Relaxed structures: La3GeS2

Films of La3GeS2 with (001) faces were cut to different thicknesses. Each has the bulk's composition, and bare surfaces. Indices refer to the conventional cell of the ordered crystal (Immm). On the cubic axes of the simpler crystal in which S and Ge aren't told apart, (001) is of the type {110}. The in-plane lattice was held at the bulk's, and all atoms relaxed.

La3GeS2 (Immm), relaxed in r2SCAN+SOC (our DFT code):
{"group": "Immm", "cell": {"a": 4.293, "b": 6.02, "c": 12.765}, "sites": [["Ge", "2d", 0, 0.5, 0], ["La", "2a", 0, 0, 0], ["La", "4i", 0, 0, 0.3327], ["S", "4j", 0, 0.5, 0.3343]]}

La3GeS2 (Immm), relaxed in LDA (CP2K):
{"group": "Immm", "cell": {"a": 4.218, "b": 5.892, "c": 12.497}, "sites": [["Ge", "2d", 0, 0.5, 0], ["La", "2a", 0, 0, 0], ["La", "4i", 0, 0, 0.3298], ["S", "4j", 0, 0.5, 0.3355]]}

The (001) surface of La3GeS2 (Immm), 6.3 Å film, relaxed in r2SCAN (our DFT code):
6
Lattice="6.0202 0 0 0 4.2933 0 0 0 17.2719" pbc="T T F"
La 0 0 6.62
S 3.01 0 6.58
Ge 0 2.147 8.636
La 3.01 2.147 8.636
La 0 0 10.652
S 3.01 0 10.692

The (001) surface of La3GeS2 (Immm), 6.3 Å film, relaxed in PBEsol (our DFT code):
6
Lattice="5.9225 0 0 0 4.2367 0 0 0 17.2719" pbc="T T F"
La 0 0 6.631
S 2.961 0 6.604
Ge 0 2.118 8.636
La 2.961 2.118 8.636
La 0 0 10.641
S 2.961 0 10.668

The (001) surface of La3GeS2 (Immm), 6.3 Å film, relaxed in r2SCAN+SOC (our DFT code):
6
Lattice="6.0198 0 0 0 4.2929 0 0 0 17.2719" pbc="T T F"
La 0 0 6.62
S 3.01 0 6.58
Ge 0 2.146 8.636
La 3.01 2.146 8.636
La 0 0 10.652
S 3.01 0 10.692

The (001) surface of La3GeS2 (Immm), 6.3 Å film, relaxed in LDA (CP2K):
6
Lattice="5.8923 0 0 0 4.2177 0 0 0 17.2719" pbc="T T F"
La 0 0 6.634
S 2.946 0 6.609
Ge 0 2.109 8.636
La 2.946 2.109 8.636
La 0 0 10.638
S 2.946 0 10.663

The (001) surface of La3GeS2 (Immm), 12.5 Å film, relaxed in r2SCAN+SOC (our DFT code):
12
Lattice="6.0198 0 0 0 4.2929 0 0 0 23.5431" pbc="T T F"
S 3.01 0 6.549
La 0 0 6.607
Ge 0 2.146 8.556
La 3.01 2.146 8.552
S 3.01 0 10.699
La 0 0 10.757
S 0 2.146 12.844
La 3.01 2.146 12.787
La 0 0 14.991
Ge 3.01 0 14.987
La 3.01 2.146 16.936
S 0 2.146 16.994

The (001) surface of La3GeS2 (Immm), 12.5 Å film, relaxed in LDA (CP2K):
12
Lattice="5.8923 0 0 0 4.2177 0 0 0 23.5431" pbc="T T F"
La 0 0 6.667
S 2.946 0 6.654
Ge 0 2.109 8.614
La 2.946 2.109 8.627
S 2.946 0 10.71
La 0 0 10.795
La 2.946 2.109 12.748
S 0 2.109 12.833
La 0 0 14.916
Ge 2.946 0 14.929
S 0 2.109 16.889
La 2.946 2.109 16.876

The (001) surface of La3GeS2 (Immm), 18.8 Å film, relaxed in r2SCAN (our DFT code):
18
Lattice="6.0202 0 0 0 4.2933 0 0 0 29.8143" pbc="T T F"
S 3.01 0 6.491
La 0 0 6.551
Ge 0 2.147 8.505
La 3.01 2.147 8.486
S 3.01 0 10.65
La 0 0 10.699
S 0 2.147 12.794
La 3.01 2.147 12.77
La 0 0 14.907
Ge 3.01 0 14.907
S 0 2.147 17.02
La 3.01 2.147 17.044
La 0 0 19.115
S 3.01 0 19.165
Ge 0 2.147 21.309
La 3.01 2.147 21.328
La 0 0 23.263
S 3.01 0 23.323

The (001) surface of La3GeS2 (Immm), 18.8 Å film, relaxed in PBEsol (our DFT code):
18
Lattice="5.9225 0 0 0 4.2367 0 0 0 29.8143" pbc="T T F"
S 2.961 0 6.634
La 0 0 6.66
Ge 0 2.118 8.61
La 2.961 2.118 8.607
S 2.961 0 10.713
La 0 0 10.799
S 0 2.118 12.84
La 2.961 2.118 12.773
La 0 0 14.907
Ge 2.961 0 14.907
S 0 2.118 16.974
La 2.961 2.118 17.041
La 0 0 19.015
S 2.961 0 19.101
Ge 0 2.118 21.204
La 2.961 2.118 21.207
La 0 0 23.155
S 2.961 0 23.181

The (001) surface of La3GeS2 (Immm), 18.8 Å film, relaxed in r2SCAN+SOC (our DFT code):
18
Lattice="6.0198 0 0 0 4.2929 0 0 0 29.8143" pbc="T T F"
S 3.01 0 6.491
La 0 0 6.552
Ge 0 2.146 8.506
La 3.01 2.146 8.486
S 3.01 0 10.65
La 0 0 10.7
S 0 2.146 12.794
La 3.01 2.146 12.771
La 0 0 14.907
Ge 3.01 0 14.907
S 0 2.146 17.02
La 3.01 2.146 17.044
La 0 0 19.115
S 3.01 0 19.164
Ge 0 2.146 21.308
La 3.01 2.146 21.328
La 0 0 23.262
S 3.01 0 23.323

The (001) surface of La3GeS2 (Immm), 18.8 Å film, relaxed in LDA (CP2K):
18
Lattice="5.8923 0 0 0 4.2177 0 0 0 29.8143" pbc="T T F"
La 0 0 6.682
S 2.946 0 6.664
Ge 0 2.109 8.633
La 2.946 2.109 8.63
S 2.946 0 10.726
La 0 0 10.811
La 2.946 2.109 12.782
S 0 2.109 12.851
La 0 0 14.907
Ge 2.946 0 14.907
S 0 2.109 16.963
La 2.946 2.109 17.033
La 0 0 19.003
S 2.946 0 19.088
Ge 0 2.109 21.181
La 2.946 2.109 21.185
La 0 0 23.132
S 2.946 0 23.15
